Monoclinic WAl3N4 from first principles

WAl3N4 was derived from WMo3N4 (P63mc; itself made from MoN by substitution) by rearranging the Mo and W atoms into a pattern of space group P2/m, then replacing Mo by Al.

PBE: plane-wave DFT (VASP), gave the structure
PET-OMat-S: machine-learned potential, relaxed for itself

Computing times, on virtual CPUs of a shared server
Method | k-points | One run
PBE (VASP) | 7×13×6 | 2.3 min on 1 CPU
rSCAN (VASP) | 7×13×6 | 4.5 min on 2 CPUs
PET-OMat-S | n/a | under 1 s on 1 CPU
One run is the wall time to compute the 8-atom cell from scratch, at fixed geometry with those k-points, plus any analysis of its bands, orbitals and charges, which differs between methods.

A machine-learned potential finds that this structure, once disturbed, distorts and gains at least 22 meV per atom. The density of states is a broadened average over interpolated bands, and can be 20% or more from the value at the Fermi level itself.

data_WAl3N4
_symmetry_space_group_name_H-M 'P2/m'
_symmetry_Int_Tables_number 10
_cell_length_a 5.081
_cell_length_b 2.824
_cell_length_c 5.136
_cell_angle_alpha 90
_cell_angle_beta 90.1
_cell_angle_gamma 90
loop_
_atom_site_label
_atom_site_fract_x
_atom_site_fract_y
_atom_site_fract_z
N1 0.2514 0 0.651
N2 0.2206 0.5 0.1747
Al1 0 0 0
Al2 0.5 0.5 0.5
Al3 0 0.5 0.5
W1 0.5 0 0

At 0 K, PET-OMat-S finds it unstable, with imaginary vibration in a supercell of 64 atoms (down to 214i cm⁻¹).

Method | Formation energy (eV/atom) | Volume per atom (Å³) | Bulk modulus (GPa) | Density of states at E_F (states/eV per atom)
PBE | −0.653 | 9.21 | n/a | 0.27
PET-OMat-S | −0.707 | 9.21 | 254 | n/a

It has no band gap in PBE, and the states at the Fermi level are mainly W d and N p.